Crystal record: Ca2Sm2Ni4Si3 (Cmcm)

The starting structure is that of Ca4Ni4Ge3 (Cmcm), with the Ca on one of its sites replaced by Sm, and Ge replaced by Si.

VASP relaxed the atoms and the lattice in PBE, with PBE PAW potentials (Si, Ca_pv, Ni_pv, Sm_3), a 520 eV cutoff, Gaussian smearing of 0.1 eV and 7×7×2 k-points along the computed cell's own vectors. The spins are collinear and spin–orbit coupling is left out, so no moment has an orbital part. An atom's moment is the part within a sphere round it, so the atoms' moments needn't add up to the cell's.

Computing times, on virtual CPUs of a shared Intel Xeon server
Method | k-points | Work | Runs | Total CPU time
PBE (VASP) | 7×7×2 | 1 cell of 22 atoms, relaxed | 4 | 13 h
A total includes any relaxation, mostly from another method's geometry, and further runs for band edges, spin states, other properties or references, whose cells and meshes can differ.

The 4f electrons of Sm are frozen in the core, as in Sm³⁺, so no computed moment includes theirs. By Hund's rules the free ion has 0.71 μB, from spin and orbit together, and a crystal's field can lower that. The PBE formation energy is against the pure elements, each relaxed by the same method, and has no fitted corrections. In a test on known compounds, such values lay typically 0.05 eV per atom from measured enthalpies, and over 0.18 in one case of ten. It doesn't show whether the crystal is stable against other compounds.

The crystal is orthorhombic, Cmcm (No. 63), with a = 4.092 Å, b = 10.271 Å, c = 19.654 Å. These and the sites are of the conventional cell, and the computed one has 22 atoms.

Element | Site | Position | Spin moment in PBE, without the 4f electrons of Sm (μB)
Si | 4c | 0, 0.0270, 3/4 | 0.00
Si | 8f | 0, 0.2853, 0.0858 | 0.00
Ca | 4c | 0, 0.2737, 1/4 | 0.00
Ca | 4a | 0, 0, 0 | 0.00
Ni | 8f | 0, 0.7288, 0.0343 | 0.00
Ni | 8f | 0, 0.1458, 0.6429 | 0.00
Sm | 8f | 0, 0.5596, 0.1487 | 0.00

Property | Method and value
Net spin moment of the 22-atom cell, without the 4f electrons of Sm | PBE gives 0.00 μB
Formation energy | PBE gives −0.594 eV/atom
Volume | PBE gives 18.77 Å³ per atom

In PBE the state given has no atom with a moment of 0.1 μB or more, and no gap or one of under 0.1 eV. Its spins started with sizes of 1.5 μB on Ni. The crystal was first relaxed from a start with parallel spins, and two other patterns of signs were then tried at that geometry. Both ended with much the same moments as the first. An order that wasn't tried may lie lower. The relaxation kept the symmetry of the atoms and their starting spins. Any distortions of under 0.02 Å were then averaged out.